Computed properties of Rb2CaBr2I2 (I4/mmm)

This crystal was derived from Rb2CaCl2I2 (I4/mmm) by replacing Cl by Br.

Method
Structure relaxed by HSE06 in our DFT code. Also run on that structure: the hybrid DD-r2SCANH+SOC (our DFT code). Relaxed separately: r2SCAN (our DFT code) and the machine-learned potential SevenNet-0.

Computing times, on virtual CPUs of a shared AMD EPYC server
Method | k-points | One run
HSE06 (our DFT code) | 5×5×5 | 35 s on 4 CPUs
r2SCAN (our DFT code) | 5×5×5 | 40 s on 1 CPU
r2SCAN+D3(BJ) (GPAW) | 5×5×5 | not given
DD-r2SCANH+SOC (our DFT code) | 3×3×3 | 1.9 min on 6 CPUs
HSE06+BSE (VASP) | 4×4×4 | not given
SevenNet-0 | n/a | under 1 s on 1 CPU
One run is the wall time to compute the 7-atom cell from scratch, at fixed geometry with those k-points, plus any analysis of its bands, orbitals and charges, which differs between methods. One run of DD-r2SCANH+SOC (our DFT code) leaves out the run for its permittivity. The time of a method with +BSE in its name includes its semilocal bands and screening, but not the run whose gap it borrows.

A machine-learned potential finds that this structure, once disturbed, distorts and gains at least 7 meV per atom. The formation energy's elemental references include the Br2 molecule and the I2 molecule. DD-r2SCANH is a dielectric-dependent global hybrid on r2SCAN, whose share of exact exchange is 1/ε∞. By the cell's electronic permittivity in r2SCAN, 1/ε∞ is 35.8%.

Structure
{"space_group": "I4/mmm (No. 139)", "abc_angstrom": [5.674, 5.674, 18.763], "angles": [90, 90, 90], "sites": [["Br", "4c", 0, 0.5, 0], ["Ca", "2a", 0, 0, 0], ["Rb", "4e", 0, 0, 0.3633], ["I", "4e", 0, 0, 0.1665]]}

Ca has 4 Br at 2.84 and 2 I at 3.12 Å.

Stability
At 0 K, HSE06 finds no imaginary vibration at the zone centre, though SevenNet-0 finds a vibration that is very soft or unstable.

Properties
Property | Method and value
Band gap (eV) | HSE06 gives 4.87, r2SCAN gives 4.56, DD-r2SCANH+SOC gives 6.23
Formation energy (eV/atom) | HSE06 gives −1.955, r2SCAN gives −2.109, SevenNet-0 gives −1.862
Volume per atom (Å³) | HSE06 gives 43.14, r2SCAN gives 42.28, SevenNet-0 gives 43.41
Bulk modulus (GPa) | SevenNet-0 gives 13
Harmonic-mean electron mass (m_e) | r2SCAN gives 0.346
Shear modulus (GPa) | SevenNet-0 gives 3
Debye temperature from elasticity (K) | SevenNet-0 gives 95

In HSE06 the gap is nearly direct. PBEsol in our DFT code disagrees on the Debye temperature from elasticity, giving 131 K. LDA in the program Quantum ESPRESSO disagrees on the volume per atom, giving 37.87 Å³. Excitons were added by the Bethe-Salpeter equation (HSE06+BSE, in VASP), on PBEsol bands moved rigidly to the gap of HSE06. The equation's k-mesh and limited bands can put its refractive index 5% off, or 10% near the absorption edge. HSE06's gap is often 1 to 3 eV too narrow in a wide-gap crystal, and about 1 eV in a thin film, which puts the excitons too low by as much, and an index up to 15% too high. In HSE06+BSE, the mean refractive index at 589 nm is 1.95.